Relaxed structures: YSc4N5

One point defect at a time was put into YSc4N5: N vacancy (next to 5 Sc and 1 Y); Y vacancy. The perfect cell has 50 atoms. Its lattice was held, and the atoms relaxed.

YSc4N5 (I4/mmm), relaxed in r2SCAN:
{"group": "I4/mmm", "cell": {"a": 3.254, "c": 22.876}, "sites": [["N", "2b", 0, 0, 0.5], ["N", "4e", 0, 0, 0.1052], ["N", "4e", 0, 0, 0.2989], ["Sc", "4e", 0, 0, 0.2014], ["Sc", "4e", 0, 0, 0.3953], ["Y", "2a", 0, 0, 0]]}

A neutral N vacancy (next to 5 Sc and 1 Y) in YSc4N5 (I4/mmm), 50-atom cell, relaxed in r2SCAN:
{"group": "I4", "cell": {"a": 7.276, "c": 22.876}, "sites": [["N", "2a", 0, 0, 0.1018], ["N", "2a", 0, 0, 0.5044], ["N", "2a", 0, 0, 0.6988], ["N", "2a", 0, 0, 0.901], ["N", "8c", 0.0984, 0.2998, 0.7948], ["N", "8c", 0.0995, 0.2978, 0.1994], ["N", "8c", 0.0998, 0.3008, 0.0052], ["N", "8c", 0.0999, 0.3, 0.6011], ["N", "8c", 0.1001, 0.2992, 0.3965], ["Sc", "2a", 0, 0, 0.0044], ["Sc", "2a", 0, 0, 0.1954], ["Sc", "2a", 0, 0, 0.6023], ["Sc", "2a", 0, 0, 0.7949], ["Sc", "8c", 0.1001, 0.3009, 0.5061], ["Sc", "8c", 0.1003, 0.301, 0.1016], ["Sc", "8c", 0.1037, 0.3003, 0.6985], ["Sc", "8c", 0.1062, 0.3133, 0.2962], ["Y", "2a", 0, 0, 0.4026], ["Y", "8c", 0.1012, 0.2999, 0.9005]]}

A neutral N vacancy (next to 5 Sc and 1 Y) in YSc4N5 (I4/mmm), 50-atom cell, relaxed in PBEsol:
{"group": "I4", "cell": {"a": 7.221, "c": 22.714}, "sites": [["N", "2a", 0, 0, 0.1019], ["N", "2a", 0, 0, 0.5041], ["N", "2a", 0, 0, 0.6988], ["N", "2a", 0, 0, 0.9008], ["N", "8c", 0.0983, 0.3, 0.795], ["N", "8c", 0.0995, 0.2976, 0.1995], ["N", "8c", 0.0997, 0.3008, 0.0051], ["N", "8c", 0.0998, 0.3, 0.6011], ["N", "8c", 0.1001, 0.299, 0.3962], ["Sc", "2a", 0, 0, 0.0043], ["Sc", "2a", 0, 0, 0.1953], ["Sc", "2a", 0, 0, 0.6023], ["Sc", "2a", 0, 0, 0.7953], ["Sc", "8c", 0.1001, 0.301, 0.5059], ["Sc", "8c", 0.1003, 0.3011, 0.1016], ["Sc", "8c", 0.1036, 0.3002, 0.6985], ["Sc", "8c", 0.1063, 0.3137, 0.2964], ["Y", "2a", 0, 0, 0.4029], ["Y", "8c", 0.1011, 0.3, 0.9006]]}

A neutral Y vacancy in YSc4N5 (I4/mmm), 50-atom cell, relaxed in r2SCAN:
{"group": "I4/m", "cell": {"a": 7.276, "c": 22.876}, "sites": [["N", "2b", 0, 0, 0.5], ["N", "4e", 0, 0, 0.1099], ["N", "4e", 0, 0, 0.3001], ["N", "8h", 0.1033, 0.3179, 0], ["N", "16i", 0.0998, 0.3014, 0.2013], ["N", "16i", 0.1062, 0.2996, 0.3951], ["Sc", "4e", 0, 0, 0.2022], ["Sc", "4e", 0, 0, 0.3959], ["Sc", "16i", 0.0963, 0.2931, 0.1034], ["Sc", "16i", 0.0999, 0.3011, 0.2991], ["Y", "8h", 0.1149, 0.3026, 0.5]]}

A neutral Y vacancy in YSc4N5 (I4/mmm), 50-atom cell, relaxed in PBEsol:
{"group": "I4/m", "cell": {"a": 7.221, "c": 22.714}, "sites": [["N", "2b", 0, 0, 0.5], ["N", "4e", 0, 0, 0.1096], ["N", "4e", 0, 0, 0.3001], ["N", "8h", 0.1033, 0.3173, 0], ["N", "16i", 0.0999, 0.3014, 0.2013], ["N", "16i", 0.1059, 0.2997, 0.3952], ["Sc", "4e", 0, 0, 0.2021], ["Sc", "4e", 0, 0, 0.3961], ["Sc", "16i", 0.0966, 0.2936, 0.1033], ["Sc", "16i", 0.0999, 0.301, 0.299], ["Y", "8h", 0.1143, 0.3026, 0.5]]}
